Na2Ba2BiSb (P-4m2)

Na2Ba2BiSb was built from KBaSb (F-43m) by making a 2 + 2 superlattice of Sb and Bi (001) planes, then replacing K by Na.

How was it computed?
The DFT code relaxed the cell in HSE06, with the DFT code's soft PAW datasets, plane waves to 420 eV, Gaussian smearing of 0.02 eV, and energies, forces and stresses corrected to twice the k-points along each axis by r2SCAN's change. A copy was also relaxed with r2SCAN and the machine-learned potential PET-MAD-S 1.6.

Computing times, on virtual CPUs of a shared AMD EPYC server
Method | k-points | One run
HSE06 | 3×3×1 | 35 s on 2 CPUs
r2SCAN | 5×5×2 | 87 s on 1 CPU
r2SCAN+D3(BJ)-ATM | 5×5×2 | 51 s on 1 CPU
PBE0 | 3×3×1 | 45 s on 2 CPUs
PET-MAD-S 1.6 | n/a | under 1 s on 1 CPU
One run is the wall time to compute the 12-atom cell from scratch, at fixed geometry with those k-points, plus any analysis of its bands, orbitals and charges, which differs between methods. Semilocal runs correct the energies, forces and stresses of HSE06 and PBE0 for a coarse k-mesh, and a single run's time leaves them out.

Spin-orbit coupling is left out of the properties listed below, though the crystal holds Bi and Sb. The HSE06 k-mesh is coarse, which can put its gap about 0.05 eV off.

Where are the atoms?
The crystal is tetragonal (P-4m2). Its primitive cell in POSCAR format:
Na2Ba2BiSb
1.0
0 0 5.6357
-5.6357 0 0
0 -15.942 0
Na Bi Sb Ba
4 2 2 4
Direct
0 0 0.9976
0 0 0.5024
0.5 0.5 0.25
0.5 0.5 0.75
0.5 0 0.1234
0 0.5 0.3766
0.5 0 0.6266
0 0.5 0.8734
0.5 0.5 0.9966
0.5 0.5 0.5034
0 0 0.25
0 0 0.75

What is known of its stability?
At 0 K, HSE06 finds no imaginary vibration at the zone centre.

What does the calculation predict?
Band gap (eV): HSE06 gives 1.50, r2SCAN gives 1.38
Formation energy (eV/atom): HSE06 gives −0.885, r2SCAN gives −0.940, PET-MAD-S 1.6 gives −0.958
Volume per atom (Å³): HSE06 gives 42.20, r2SCAN gives 42.38, PET-MAD-S 1.6 gives 42.29
Bulk modulus (GPa): PET-MAD-S 1.6 gives 22

PBE0 typically makes a semiconductor's gap 0.5 eV too wide. The hybrid PBE0 in a DFT program disagrees on the band gap, giving 2.11 eV. PBEsol in a DFT program disagrees on the band gap, giving 0.94 eV.